Relaxed structures: NiSi2

In NiSi2, a fraction x of the Ni atoms was replaced by Rh. Every composition used one cell of 12 atoms with 4 of these sites, and the atoms and the lattice relaxed.

NiSi2 (Fm-3m), relaxed in SG4 (VASP):
{"group": "Fm-3m", "cell": {"a": 5.387}, "sites": [["Ni", "4a", 0, 0, 0], ["Si", "8c", 0.25, 0.25, 0.25]]}

Ni3RhSi8 (Pm-3m), relaxed in PBEsol (VASP):
{"group": "Pm-3m", "cell": {"a": 5.443}, "sites": [["Ni", "3c", 0, 0.5, 0.5], ["Rh", "1a", 0, 0, 0], ["Si", "8g", 0.2554, 0.2554, 0.2554]]}

NiRhSi4 (P4/mmm), relaxed in r2SCAN (VASP):
{"group": "P4/mmm", "cell": {"a": 3.895, "c": 5.512}, "sites": [["Ni", "1d", 0.5, 0.5, 0.5], ["Rh", "1a", 0, 0, 0], ["Si", "4i", 0, 0.5, 0.2625]]}

NiRhSi4 (P4/mmm), relaxed in PBEsol (VASP):
{"group": "P4/mmm", "cell": {"a": 3.897, "c": 5.501}, "sites": [["Ni", "1d", 0.5, 0.5, 0.5], ["Rh", "1a", 0, 0, 0], ["Si", "4i", 0, 0.5, 0.2619]]}

NiRhSi4 (P4/mmm), relaxed in SG4 (VASP):
{"group": "P4/mmm", "cell": {"a": 3.891, "c": 5.49}, "sites": [["Ni", "1d", 0.5, 0.5, 0.5], ["Rh", "1a", 0, 0, 0], ["Si", "4i", 0, 0.5, 0.2619]]}

NiRhSi4 (P4/mmm), relaxed in LDA (ABINIT):
{"group": "P4/mmm", "cell": {"a": 3.864, "c": 5.479}, "sites": [["Ni", "1d", 0.5, 0.5, 0.5], ["Rh", "1a", 0, 0, 0], ["Si", "4i", 0, 0.5, 0.2625]]}

NiRh3Si8 (Pm-3m), relaxed in PBEsol (VASP):
{"group": "Pm-3m", "cell": {"a": 5.57}, "sites": [["Ni", "1b", 0.5, 0.5, 0.5], ["Rh", "3d", 0, 0, 0.5], ["Si", "8g", 0.2589, 0.2589, 0.2589]]}

RhSi2 (Fm-3m), relaxed in SG4 (VASP):
{"group": "Fm-3m", "cell": {"a": 5.623}, "sites": [["Rh", "4a", 0, 0, 0], ["Si", "8c", 0.25, 0.25, 0.25]]}

RhSi2 (Fm-3m), relaxed in LDA (ABINIT):
{"group": "Fm-3m", "cell": {"a": 5.601}, "sites": [["Rh", "4a", 0, 0, 0], ["Si", "8c", 0.25, 0.25, 0.25]]}
